Relaxed structures: Au3Li

Films of Au3Li with (111) faces were cut to different thicknesses. Each has the bulk's composition, and bare surfaces. The in-plane lattice was held at the bulk's, and all atoms relaxed.

The (111) surface of Au3Li (Pm-3m), 4.6 Å film, relaxed in PBEsol (Quantum ESPRESSO):
8
Lattice="5.6312 0 0 -2.8156 4.8768 0 0 0 15.2993" pbc="T T F"
Au 0 1.643 6.468
Li 2.816 1.626 6.48
Au -1.392 4.055 6.468
Au 1.392 4.055 6.468
Au 1.423 0.822 8.831
Au 4.208 0.822 8.831
Au 2.816 3.233 8.831
Li 0 3.251 8.82

The (111) surface of Au3Li (Pm-3m), 6.9 Å film, relaxed in PBEsol (Quantum ESPRESSO):
12
Lattice="5.6312 0 0 -2.8156 4.8768 0 0 0 17.5986" pbc="T T F"
Li 2.816 1.626 6.311
Au 0 1.653 6.491
Au -1.384 4.05 6.491
Au 1.384 4.05 6.491
Au 1.408 0.813 8.799
Au 4.223 0.813 8.799
Li 0 3.251 8.799
Au 2.816 3.251 8.799
Au -1.384 2.452 11.107
Au 1.384 2.452 11.107
Au 0 4.849 11.107
Li 0 0 11.288

The (111) surface of Au3Li (Pm-3m), 9.2 Å film, relaxed in PBEsol (Quantum ESPRESSO):
16
Lattice="5.6312 0 0 -2.8156 4.8768 0 0 0 19.8979" pbc="T T F"
Li 2.816 1.626 6.283
Au 0 1.651 6.472
Au -1.386 4.051 6.472
Au 1.386 4.051 6.472
Au 1.41 0.814 8.791
Au 4.222 0.814 8.791
Au 2.816 3.249 8.791
Li 0 3.251 8.754
Li 0 0 11.144
Au 2.816 0.002 11.107
Au 1.41 2.437 11.107
Au 4.222 2.437 11.107
Au 0 1.6 13.426
Au -1.43 4.077 13.426
Au 1.43 4.077 13.426
Li 2.816 1.626 13.615

The (111) surface of Au3Li (Pm-3m), 11.5 Å film, relaxed in PBEsol (Quantum ESPRESSO):
20
Lattice="5.6312 0 0 -2.8156 4.8768 0 0 0 22.1972" pbc="T T F"
Li 2.816 1.626 6.237
Au 0 1.654 6.471
Au -1.383 4.05 6.471
Au 1.383 4.05 6.471
Li 0 3.251 8.731
Au 1.414 0.816 8.779
Au 4.218 0.816 8.779
Au 2.816 3.245 8.779
Li 0 0 11.099
Au 2.816 0 11.099
Au -1.408 2.438 11.099
Au 1.408 2.438 11.099
Au 0 1.632 13.418
Au -1.402 4.061 13.418
Au 1.402 4.061 13.418
Li 2.816 1.626 13.466
Au 1.433 0.827 15.727
Au 4.198 0.827 15.727
Au 2.816 3.222 15.727
Li 0 3.251 15.96
